Relaxed structures: C4Cl3CoO4Si

In C4Cl3CoO4Si, every Si atom was replaced by Ge or Pb. Each began in the structure of C4Cl3CoO4Si, and the atoms and the lattice relaxed within its symmetry.

C4Cl3CoO4Si (R3), relaxed in r2SCAN+D3(BJ) (our DFT code):
{"group": "R3", "cell": {"a": 9.807, "c": 8.797}, "sites": [["C", "3a", 0, 0, 0.4648], ["C", "9b", 0.0473, 0.1985, 0.2419], ["Cl", "9b", 0.15, 0.6857, 0.5804], ["Co", "3a", 0, 0, 0.2617], ["O", "3a", 0, 0, 0.5937], ["O", "9b", 0.0063, 0.4191, 0.8962], ["Si", "3a", 0, 0, 0.0032]]}

C4Cl3CoO4Si (R3), relaxed in LDA (Quantum ESPRESSO):
{"group": "R3", "cell": {"a": 9.509, "c": 8.53}, "sites": [["C", "3a", 0, 0, 0.4696], ["C", "9b", 0.0459, 0.2014, 0.2423], ["Cl", "9b", 0.1423, 0.6816, 0.5754], ["Co", "3a", 0, 0, 0.2636], ["O", "3a", 0, 0, 0.6034], ["O", "9b", 0.078, 0.3343, 0.2295], ["Si", "3a", 0, 0, 0.0007]]}

C4Cl3CoO4Si (R3), relaxed in r2SCAN+rVV10+SOC (our DFT code):
{"group": "R3", "cell": {"a": 9.738, "c": 8.741}, "sites": [["C", "3a", 0, 0, 0.4667], ["C", "9b", 0.0472, 0.1998, 0.2421], ["Cl", "9b", 0.1478, 0.6844, 0.579], ["Co", "3a", 0, 0, 0.2622], ["O", "3a", 0, 0, 0.5964], ["O", "9b", 0.0042, 0.4169, 0.896], ["Si", "3a", 0, 0, 0.0023]]}

C4Cl3CoO4Si (R3), relaxed in HSE06+D3(BJ) (our DFT code):
{"group": "R3", "cell": {"a": 9.877, "c": 8.872}, "sites": [["C", "3a", 0, 0, 0.4613], ["C", "9b", 0.0479, 0.1979, 0.2419], ["Cl", "9b", 0.1528, 0.6869, 0.5813], ["Co", "3a", 0, 0, 0.2599], ["O", "3a", 0, 0, 0.5883], ["O", "9b", 0.0085, 0.4219, 0.8983], ["Si", "3a", 0, 0, 0.0052]]}

C4Cl3CoO4Si (R3), relaxed in vdW-DF-C09 (SIESTA):
{"group": "R3", "cell": {"a": 9.477, "c": 8.55}, "sites": [["C", "3a", 0, 0, 0.4722], ["C", "9b", 0.0472, 0.205, 0.2423], ["Cl", "9b", 0.137, 0.6808, 0.5734], ["Co", "3a", 0, 0, 0.2634], ["O", "3a", 0, 0, 0.6079], ["O", "9b", 0.0798, 0.3406, 0.2296], ["Si", "3a", 0, 0, 0.9995]]}

C4Cl3CoO4Ge (R3), relaxed in LDA (Quantum ESPRESSO):
{"group": "R3", "cell": {"a": 9.541, "c": 8.583}, "sites": [["C", "3a", 0, 0, 0.4689], ["C", "9b", 0.0476, 0.2024, 0.2476], ["Cl", "9b", 0.1304, 0.6734, 0.5639], ["Co", "3a", 0, 0, 0.2653], ["Ge", "3a", 0, 0, 0.998], ["O", "3a", 0, 0, 0.6018], ["O", "9b", 0.0802, 0.3351, 0.2368]]}

C4Cl3CoO4Ge (R3), relaxed in r2SCAN+rVV10+SOC (our DFT code):
{"group": "R3", "cell": {"a": 9.769, "c": 8.816}, "sites": [["C", "3a", 0, 0, 0.466], ["C", "9b", 0.0484, 0.2007, 0.247], ["Cl", "9b", 0.1364, 0.677, 0.5685], ["Co", "3a", 0, 0, 0.2643], ["Ge", "3a", 0, 0, 0.0006], ["O", "3a", 0, 0, 0.5945], ["O", "9b", 0.0037, 0.4177, 0.9023]]}

C4Cl3CoO4Pb (R3), relaxed in r2SCAN+D3(BJ) (our DFT code):
{"group": "R3", "cell": {"a": 9.917, "c": 9.219}, "sites": [["C", "3a", 0, 0, 0.4645], ["C", "9b", 0.0485, 0.1997, 0.26], ["Cl", "9b", 0.0053, 0.7823, 0.8737], ["Co", "3a", 0, 0, 0.2735], ["O", "3a", 0, 0, 0.5873], ["O", "9b", 0.0071, 0.4191, 0.9196], ["Pb", "3a", 0, 0, 0.9938]]}

C4Cl3CoO4Pb (R3), relaxed in LDA (Quantum ESPRESSO):
{"group": "R3", "cell": {"a": 9.621, "c": 8.871}, "sites": [["C", "3a", 0, 0, 0.4695], ["C", "9b", 0.0471, 0.2021, 0.2606], ["Cl", "9b", 0.0079, 0.7783, 0.8676], ["Co", "3a", 0, 0, 0.2742], ["O", "3a", 0, 0, 0.5981], ["O", "9b", 0.0001, 0.411, 0.921], ["Pb", "3a", 0, 0, 0.9895]]}

C4Cl3CoO4Pb (R3), relaxed in r2SCAN+rVV10+SOC (our DFT code):
{"group": "R3", "cell": {"a": 9.828, "c": 9.15}, "sites": [["C", "3a", 0, 0, 0.4665], ["C", "9b", 0.0475, 0.2011, 0.2602], ["Cl", "9b", 0.004, 0.7803, 0.8724], ["Co", "3a", 0, 0, 0.274], ["O", "3a", 0, 0, 0.5903], ["O", "9b", 0.0048, 0.4153, 0.919], ["Pb", "3a", 0, 0, 0.9936]]}

C4Cl3CoO4Pb (R3), relaxed in HSE06+D3(BJ) (our DFT code):
{"group": "R3", "cell": {"a": 9.928, "c": 9.305}, "sites": [["C", "3a", 0, 0, 0.4612], ["C", "9b", 0.0485, 0.2007, 0.2606], ["Cl", "9b", 0.0049, 0.7845, 0.8742], ["Co", "3a", 0, 0, 0.2714], ["O", "3a", 0, 0, 0.5819], ["O", "9b", 0.0071, 0.419, 0.9216], ["Pb", "3a", 0, 0, 0.9955]]}

C4Cl3CoO4Pb (R3), relaxed in vdW-DF-C09 (SIESTA):
{"group": "R3", "cell": {"a": 9.544, "c": 8.962}, "sites": [["C", "3a", 0, 0, 0.4713], ["C", "9b", 0.0416, 0.2047, 0.2613], ["Cl", "9b", 0.0029, 0.7688, 0.8639], ["Co", "3a", 0, 0, 0.2752], ["O", "3a", 0, 0, 0.6007], ["O", "9b", 0.0685, 0.3379, 0.256], ["Pb", "3a", 0, 0, 0.9881]]}

C4Cl3CoO4Ge (R3), held on the lattice of C4Cl3CoO4Si, relaxed in r2SCAN+D3(BJ) (our DFT code):
{"group": "R3", "cell": {"a": 9.807, "c": 8.797}, "sites": [["C", "3a", 0, 0, 0.4661], ["C", "9b", 0.0485, 0.2, 0.2471], ["Cl", "9b", 0.1373, 0.6773, 0.568], ["Co", "3a", 0, 0, 0.2642], ["Ge", "3a", 0, 0, 0.9999], ["O", "3a", 0, 0, 0.5949], ["O", "9b", 0.0049, 0.419, 0.9028]]}

C4Cl3CoO4Ge (R3), held on the lattice of C4Cl3CoO4Si, relaxed in rVV10 (our DFT code):
{"group": "R3", "cell": {"a": 9.783, "c": 8.808}, "sites": [["C", "3a", 0, 0, 0.4697], ["C", "9b", 0.0479, 0.2034, 0.2486], ["Cl", "9b", 0.1322, 0.6758, 0.562], ["Co", "3a", 0, 0, 0.2651], ["Ge", "3a", 0, 0, 0.9959], ["O", "3a", 0, 0, 0.5994], ["O", "9b", 0.0002, 0.4129, 0.9056]]}

C4Cl3CoO4Ge (R3), held on the lattice of C4Cl3CoO4Si, relaxed in LDA (Quantum ESPRESSO):
{"group": "R3", "cell": {"a": 9.51, "c": 8.53}, "sites": [["C", "3a", 0, 0, 0.4704], ["C", "9b", 0.0475, 0.2029, 0.2478], ["Cl", "9b", 0.1295, 0.6732, 0.5627], ["Co", "3a", 0, 0, 0.2657], ["Ge", "3a", 0, 0, 0.997], ["O", "3a", 0, 0, 0.6041], ["O", "9b", 0.08, 0.3359, 0.2368]]}

C4Cl3CoO4Ge (R3), held on the lattice of C4Cl3CoO4Si, relaxed in r2SCAN+rVV10+SOC (our DFT code):
{"group": "R3", "cell": {"a": 9.738, "c": 8.741}, "sites": [["C", "3a", 0, 0, 0.4681], ["C", "9b", 0.0483, 0.2012, 0.2473], ["Cl", "9b", 0.1354, 0.6766, 0.5667], ["Co", "3a", 0, 0, 0.2648], ["Ge", "3a", 0, 0, 0.9992], ["O", "3a", 0, 0, 0.5977], ["O", "9b", 0.0029, 0.4166, 0.9024]]}

C4Cl3CoO4Ge (R3), held on the lattice of C4Cl3CoO4Si, relaxed in HSE06+D3(BJ) (our DFT code):
{"group": "R3", "cell": {"a": 9.877, "c": 8.872}, "sites": [["C", "3a", 0, 0, 0.4631], ["C", "9b", 0.0487, 0.1995, 0.2474], ["Cl", "9b", 0.1398, 0.6779, 0.5684], ["Co", "3a", 0, 0, 0.2627], ["Ge", "3a", 0, 0, 0.0015], ["O", "3a", 0, 0, 0.5899], ["O", "9b", 0.0071, 0.4211, 0.9048]]}
